Relaxed structures: GeSi2O6

In GeSi2O6, every Ge atom was replaced by C, Ti or Sn. Each began in the structure of GeSi2O6, and the atoms and the lattice relaxed within its symmetry.

TiSi2O6 (C2), relaxed in PBEsol (Quantum ESPRESSO):
{"group": "C2", "cell": {"a": 9.379, "b": 4.944, "c": 5.667, "beta": 91.4}, "sites": [["O", "4c", 0.0979, 0.3298, 0.2051], ["O", "4c", 0.125, 0.7437, 0.8401], ["O", "4c", 0.2224, 0.9238, 0.4322], ["Si", "4c", 0.2432, 0.2322, 0.3405], ["Ti", "2a", 0, 0.5412, 0]]}

SnSi2O6 (C2), held on the lattice of GeSi2O6, relaxed in PBEsol (Quantum ESPRESSO):
{"group": "C2", "cell": {"a": 8.647, "b": 4.914, "c": 5.497, "beta": 90.63}, "sites": [["O", "4c", 0.0493, 0.6883, 0.7323], ["O", "4c", 0.1637, 0.2138, 0.1191], ["O", "4c", 0.2201, 0.0974, 0.58], ["Si", "4c", 0.2211, 0.7762, 0.6518], ["Sn", "2a", 0, 0.4486, 0]]}
